Tetragonal Ca2NbO4 from first principles

Ca2NbO4 was built from Ba2NbO4 (I4/mmm) by replacing Ba by Ca.

We optimised the atoms and lattice with plane-wave r2SCAN in VASP, keeping the symmetry. We then ran the hybrid HSE06 (VASP) on the result. For comparison we relaxed it with PBEsol (VASP) and the machine-learned potential SevenNet-0.

Computing times, on virtual CPUs of a shared Intel Xeon server
Method | k-points | One run
r2SCAN (VASP) | 9×9×9 | not given
r2SCAN (GPAW) | 9×9×9 | 6.9 min on 8 CPUs
PBEsol (VASP) | 9×9×9 | not given
HSE06 (VASP) | 8×8×8 | not given
SevenNet-0 | n/a | under 1 s on 1 CPU
PBEsol+DMFT (w2dynamics) | 10×10×10 | not given
One run is the wall time to compute the 7-atom cell from scratch, at fixed geometry with those k-points, plus any analysis of its bands, orbitals and charges, which differs between methods. HSE06 (VASP) takes its exact exchange from every second k-point along each axis. DMFT's k-points and times are for primitive cells, which can have fewer atoms, and one run covers its bands and all the iterations of its loop.

A machine-learned potential finds that this structure, once disturbed, distorts and gains at least 63 meV per atom. HSE06 tends to make a metal's bands too wide and its moments too large, so a GGA is often nearer to measurement. The density of states is a broadened average over interpolated bands, and can be 20% or more from the value at the Fermi level itself.

The crystal is tetragonal (I4/mmm). Its primitive cell in extended XYZ format, in Å:
7
Lattice="-3.9746 0 0 0 3.9746 0 1.9873 -1.9873 -5.9883" pbc="T T T"
O 0 1.987 0
O -1.987 0 0
O -1.987 1.987 -3.95
O 0 0 -2.038
Nb 0 0 0
Ca -1.987 1.987 -1.743
Ca 0 0 -4.246

Property | r2SCAN | HSE06 | PBEsol | SevenNet-0
Formation energy (eV/atom) | −3.042 | n/a | −2.881 | −2.744
Volume per atom (Å³) | 13.51 | n/a | 13.31 | 13.96
Density of states at E_F (states/eV per atom) | 0.38 | 0.27 | 0.38 | n/a
Highest phonon at Γ (cm⁻¹) | n/a | n/a | 687 | 627

It has no band gap in r2SCAN, and the states at the Fermi level are mainly Nb d. It has none in HSE06 either. Dynamical mean-field theory (PBEsol+DMFT in w2dynamics; U = 3.1 eV and J = 0.48 eV on Nb d; a static U of 8 eV on O p) describes the paramagnet at 600 K. Such results depend on U and J, and some true Mott insulators stay metals. The paramagnet is a Fermi liquid. It has a mass enhancement of 1.4 and no large unscreened d moment.

At 0 K, PBEsol finds it unstable, with imaginary vibration at the zone centre (down to 57i cm⁻¹).